Relaxed structures: CdCO

Biaxial strain was applied to CdCO in the (001) plane. Positive strain is tensile. Indices refer to the conventional cell of the ordered crystal (I212121). The atoms and the rest of the lattice relaxed, so that the only stress is the imposed one.

CdCO (I212121), +1% biaxial strain in the (001) plane, relaxed in PBEsol (VASP):
{"group": "I2_12_12_1", "cell": {"a": 3.763, "b": 6.498, "c": 8.571}, "sites": [["C", "4c", 0, 0.25, 0.0941], ["Cd", "4a", 0.1477, 0, 0.25], ["O", "4b", 0.25, 0.3598, 0]]}

CdCO (I212121), +2% biaxial strain in the (001) plane, relaxed in PBEsol (VASP):
{"group": "I2_12_12_1", "cell": {"a": 3.8, "b": 6.562, "c": 8.5}, "sites": [["C", "4c", 0, 0.25, 0.0946], ["Cd", "4a", 0.1432, 0, 0.25], ["O", "4b", 0.25, 0.3576, 0]]}

CdCO (I212121), +3% biaxial strain in the (001) plane, relaxed in PBEsol (VASP) (doubtful):
{"group": "I2_12_12_1", "cell": {"a": 3.838, "b": 6.626, "c": 8.427}, "sites": [["C", "4c", 0, 0.25, 0.0951], ["Cd", "4a", 0.1387, 0, 0.25], ["O", "4b", 0.25, 0.3555, 0]]}

CdCO (I212121), +3% biaxial strain in the (001) plane, other dimensions held, relaxed in PBEsol (VASP):
{"group": "I2_12_12_1", "cell": {"a": 3.838, "b": 6.626, "c": 8.641}, "sites": [["C", "4c", 0, 0.25, 0.0934], ["Cd", "4a", 0.1313, 0, 0.25], ["O", "4b", 0.25, 0.354, 0]]}
